Relaxed structures: Ti2Ni2InSb

In Ti2Ni2InSb, a fraction x of the Ti atoms was replaced by Zr. Every composition used one cell of 12 atoms with 4 of these sites, and the atoms and the lattice relaxed.

Ti2Ni2InSb (I-42d), relaxed in PBEsol:
{"group": "I-42d", "cell": {"a": 5.865, "c": 11.744}, "sites": [["In", "4a", 0, 0, 0], ["Ni", "8d", 0.2403, 0.75, 0.625], ["Sb", "4b", 0, 0, 0.5], ["Ti", "8c", 0, 0, 0.2463]]}

Ti2Ni2InSb (I-42d), relaxed in r2SCAN:
{"group": "I-42d", "cell": {"a": 5.901, "c": 11.818}, "sites": [["In", "4a", 0, 0, 0], ["Ni", "8d", 0.2401, 0.75, 0.625], ["Sb", "4b", 0, 0, 0.5], ["Ti", "8c", 0, 0, 0.2461]]}

ZrTi3Ni4In2Sb2 (C2), relaxed in PBEsol:
{"group": "C2", "cell": {"a": 8.367, "b": 11.847, "c": 5.92, "beta": 134.95}, "sites": [["In", "2a", 0, 0.9997, 0], ["In", "2b", 0, 0.252, 0.5], ["Ni", "4c", 0.2367, 0.6267, 0.9834], ["Ni", "4c", 0.2461, 0.3731, 0.4898], ["Sb", "2a", 0, 0.4998, 0], ["Sb", "2b", 0, 0.749, 0.5], ["Ti", "2a", 0, 0.2457, 0], ["Ti", "2a", 0, 0.7538, 0], ["Ti", "2b", 0, 0.4968, 0.5], ["Zr", "2b", 0, 0.0037, 0.5]]}

ZrTi3Ni4In2Sb2 (C2), relaxed in r2SCAN:
{"group": "C2", "cell": {"a": 8.422, "b": 11.927, "c": 5.959, "beta": 134.95}, "sites": [["In", "2a", 0, 0.9996, 0], ["In", "2b", 0, 0.2522, 0.5], ["Ni", "4c", 0.2364, 0.6267, 0.983], ["Ni", "4c", 0.246, 0.3731, 0.4896], ["Sb", "2a", 0, 0.4998, 0], ["Sb", "2b", 0, 0.749, 0.5], ["Ti", "2a", 0, 0.2454, 0], ["Ti", "2a", 0, 0.754, 0], ["Ti", "2b", 0, 0.4965, 0.5], ["Zr", "2b", 0, 0.0039, 0.5]]}

ZrTiNi2InSb (Fdd2), relaxed in PBEsol:
{"group": "Fdd2", "cell": {"a": 8.436, "b": 8.458, "c": 11.946}, "sites": [["In", "8a", 0, 0, 0.9983], ["Ni", "16b", 0.001, 0.2411, 0.6252], ["Sb", "8a", 0, 0, 0.5012], ["Ti", "8a", 0, 0, 0.7539], ["Zr", "8a", 0, 0, 0.2463]]}

ZrTiNi2InSb (Fdd2), relaxed in r2SCAN:
{"group": "Fdd2", "cell": {"a": 8.494, "b": 8.515, "c": 12.029}, "sites": [["In", "8a", 0, 0, 0.9981], ["Ni", "16b", 0.0009, 0.2409, 0.6252], ["Sb", "8a", 0, 0, 0.5012], ["Ti", "8a", 0, 0, 0.7542], ["Zr", "8a", 0, 0, 0.246]]}

Zr3TiNi4In2Sb2 (C2), relaxed in PBEsol:
{"group": "C2", "cell": {"a": 8.507, "b": 12.049, "c": 6.018, "beta": 134.96}, "sites": [["In", "2a", 0, 0.998, 0], ["In", "2b", 0, 0.7502, 0.5], ["Ni", "4c", 0.2444, 0.3729, 0.9904], ["Ni", "4c", 0.2453, 0.6272, 0.4811], ["Sb", "2a", 0, 0.501, 0], ["Sb", "2b", 0, 0.2501, 0.5], ["Ti", "2a", 0, 0.7541, 0], ["Zr", "2a", 0, 0.2458, 0], ["Zr", "2b", 0, 0.5036, 0.5], ["Zr", "2b", 0, 0.9967, 0.5]]}

Zr3TiNi4In2Sb2 (C2), relaxed in r2SCAN:
{"group": "C2", "cell": {"a": 8.568, "b": 12.138, "c": 6.062, "beta": 134.96}, "sites": [["In", "2a", 0, 0.9978, 0], ["In", "2b", 0, 0.7502, 0.5], ["Ni", "4c", 0.2446, 0.3729, 0.9903], ["Ni", "4c", 0.2451, 0.6273, 0.4806], ["Sb", "2a", 0, 0.5011, 0], ["Sb", "2b", 0, 0.2501, 0.5], ["Ti", "2a", 0, 0.7545, 0], ["Zr", "2a", 0, 0.2455, 0], ["Zr", "2b", 0, 0.5039, 0.5], ["Zr", "2b", 0, 0.9965, 0.5]]}

Zr2Ni2InSb (I-42d), relaxed in PBEsol:
{"group": "I-42d", "cell": {"a": 6.062, "c": 12.144}, "sites": [["In", "4a", 0, 0, 0], ["Ni", "8d", 0.2403, 0.75, 0.625], ["Sb", "4b", 0, 0, 0.5], ["Zr", "8c", 0, 0, 0.2462]]}

Zr2Ni2InSb (I-42d), relaxed in r2SCAN:
{"group": "I-42d", "cell": {"a": 6.108, "c": 12.238}, "sites": [["In", "4a", 0, 0, 0], ["Ni", "8d", 0.2402, 0.75, 0.625], ["Sb", "4b", 0, 0, 0.5], ["Zr", "8c", 0, 0, 0.2459]]}
